Orthorhombic PbZn3Se2Te2 from first principles

PbZn3Se2Te2 was built from PbCd3Se2Te2 (Amm2; itself made from CdTe by substitution) by replacing Cd by Zn.

Our DFT code relaxed the cell in r2SCAN, with our DFT code's soft PAW datasets, plane waves to 500 eV, Gaussian smearing of 0.02 eV. That geometry also served for G0W0@HSE06 (VASP). A copy was also relaxed with PBEsol (our DFT code).

Computing times, on virtual CPUs of a shared AMD EPYC server
Method | k-points | One run
r2SCAN (our DFT code) | 6×4×4 | 77 s on 1 CPU
PBEsol (our DFT code) | 6×4×4 | 60 s on 1 CPU
rSCAN (GPAW) | 6×4×4 | not given
DD-RSH-CAM (our DFT code) | 3×2×2 | 60 s on 1 CPU
HSE06 (our DFT code) | 4×2×2 | 58 s on 1 CPU
G0W0@HSE06 (VASP) | 4×2×2 | not given
evGW0@r2SCAN (VASP) | 2×1×1 | not given
One run is the wall time to compute the 8-atom cell from scratch, at fixed geometry with those k-points, plus any analysis of its bands, orbitals and charges, which differs between methods. One run of DD-RSH-CAM (our DFT code) leaves out the run for its permittivity. Semilocal runs correct the energies, forces and stresses of HSE06 (our DFT code) for a coarse k-mesh, and a single run's time leaves them out.

The G0W0@HSE06 k-mesh misses a band edge, which was reached by a step of 0.32 eV along the r2SCAN bands. Spin-orbit coupling is left out of the properties listed below, though the crystal holds Pb and Te.

{"space_group": "Amm2 (No. 38)", "abc_angstrom": [4.199, 9.627, 11.155], "angles": [90, 90, 90], "sites": [["Se", "4d", 0, 0.3002, 0.122], ["Zn", "4e", 0.5, 0.2786, 0.238], ["Zn", "2a", 0, 0, 0.4859], ["Te", "2b", 0.5, 0, 0.3397], ["Te", "2b", 0.5, 0, 0.8814], ["Pb", "2a", 0, 0, 0.0729]]}

At 0 K, r2SCAN finds no imaginary vibration at the zone centre.

Band gap (eV): r2SCAN gives 1.17, G0W0@HSE06 gives 1.97, PBEsol gives 0.73
Formation energy (eV/atom): r2SCAN gives −0.556, PBEsol gives −0.395
Volume per atom (Å³): r2SCAN gives 28.18, PBEsol gives 27.36
Mean static permittivity: r2SCAN gives 16.6
Bulk modulus (GPa): PBEsol gives 45

In r2SCAN the gap is indirect; the valence edge is mainly Se p and Te p. The self-consistent evGW0@r2SCAN in the program VASP gives a band gap of 1.65 eV.